Relaxed structures: Sn2PtS2Se4

In Sn2PtS2Se4, one S atom in 6 (next to 2 Pt and 1 Sn) was replaced by P, Cl or Br. All runs used one cell of 27 atoms, in which the atoms and the lattice relaxed.

Sn2PtS2Se4 (Cm), relaxed in PBE+D3(BJ) (VASP):
{"group": "Cm", "cell": {"a": 13.029, "b": 3.756, "c": 8.585, "beta": 101.28}, "sites": [["Pt", "2a", 0.1636, 0.5, 0.3315], ["S", "2a", 0.1935, 0, 0.1645], ["S", "2a", 0.3067, 0.5, 0.8729], ["Se", "2a", 0.0422, 0.5, 0.7876], ["Se", "2a", 0.1301, 0, 0.5113], ["Se", "2a", 0.3552, 0.5, 0.4544], ["Se", "2a", 0.4712, 0, 0.2066], ["Sn", "2a", 0.0051, 0, 0.999], ["Sn", "2a", 0.3325, 0, 0.6722]]}

P substituting for S (next to 2 Pt and 1 Sn) in Sn2PtS2Se4 (Cm), 1 in 6, relaxed in PBE+D3(BJ) (VASP):
27
Lattice="-1.8434 0 8.3809 6.2109 -5.6794 0.4074 6.2109 5.6794 0.4074" pbc="T T T"
Sn 0.031 0.012 0.01
Sn 6.242 1.881 0.417
S 2.13 -0.011 1.538
S 8.341 1.904 1.945
P 8.437 -1.893 2.002
Se 5.444 -3.751 2.107
Se 5.444 -0.035 2.107
Se 5.326 3.786 2.12
Pt 7.664 -3.779 3.29
Pt 7.664 -0.007 3.29
Pt 7.596 3.786 3.325
Se 3.599 -1.893 4.101
Se 3.647 1.871 4.111
Se 0.589 -0.036 4.41
Se 9.858 0.023 4.518
Se 6.87 -1.893 4.741
Se 6.8 1.929 4.817
Sn 2.851 -0.013 5.926
Sn 2.914 3.786 5.907
Sn 9.062 1.906 6.333
Se 5.332 -3.842 6.97
Se 5.332 0.055 6.97
Se 5.34 3.786 7.102
S 2.209 -1.893 7.623
S 2.113 1.909 7.571
S 8.324 -0.016 7.979
Sn 4.572 -1.893 8.724

Cl substituting for S (next to 2 Pt and 1 Sn) in Sn2PtS2Se4 (Cm), 1 in 6, relaxed in PBE+D3(BJ) (VASP):
27
Lattice="-1.9655 0 8.2746 6.4838 -5.6749 0.3753 6.4838 5.6749 0.3753" pbc="T T T"
S 2.19 -0.046 1.519
Cl 8.81 -1.892 1.708
S 8.673 1.937 1.894
Se 5.74 -3.778 2.091
Se 5.74 -0.005 2.091
Se 5.695 3.783 2.084
Pt 1.486 1.817 2.885
Pt 7.97 0.075 3.26
Pt 7.916 3.783 3.287
Se 3.681 -1.892 4.043
Se 3.715 1.848 3.997
Se 0.637 0 4.383
Se 10.198 0.043 4.372
Se 7.198 -1.892 4.673
Se 7.121 1.891 4.758
Sn 2.978 0.003 5.845
Sn 9.475 -1.892 6.148
Sn 9.461 1.888 6.22
Se 5.512 3.783 6.84
Se 5.49 -3.765 6.918
Se 5.49 -0.018 6.918
S 2.181 -1.892 7.496
S 2.268 1.905 7.467
S 8.752 -0.013 7.842
Sn -1.877 -0.003 8.262
Sn 4.472 -1.892 8.612
Sn 4.607 1.894 8.637

Br substituting for S (next to 2 Pt and 1 Sn) in Sn2PtS2Se4 (Cm), 1 in 6, relaxed in PBE+D3(BJ) (VASP):
27
Lattice="-1.9783 0 8.2858 6.5224 -5.6789 0.375 6.5224 5.6789 0.375" pbc="T T T"
S 2.203 -0.049 1.522
Br 8.962 -1.893 1.675
S 8.726 1.942 1.897
Se 5.783 -3.788 2.107
Se 5.783 0.002 2.107
Se 5.757 3.786 2.089
Pt 1.504 1.819 2.891
Pt 8.026 0.074 3.266
Pt 7.971 3.786 3.288
Se 3.732 1.849 4.016
Se 3.695 -1.893 4.053
Se 0.645 0.001 4.383
Se 10.255 0.044 4.391
Se 7.246 -1.893 4.683
Se 7.168 1.892 4.758
Sn 2.984 0.004 5.847
Sn 9.524 -1.893 6.168
Sn 9.507 1.889 6.222
Se 5.498 -3.763 6.916
Se 5.498 -0.023 6.916
Se 5.525 3.786 6.854
S 2.159 -1.893 7.491
S 2.284 1.894 7.484
S 8.806 -0.002 7.859
Sn -1.883 0.003 8.272
Sn 4.436 -1.893 8.608
Sn 4.639 1.89 8.647
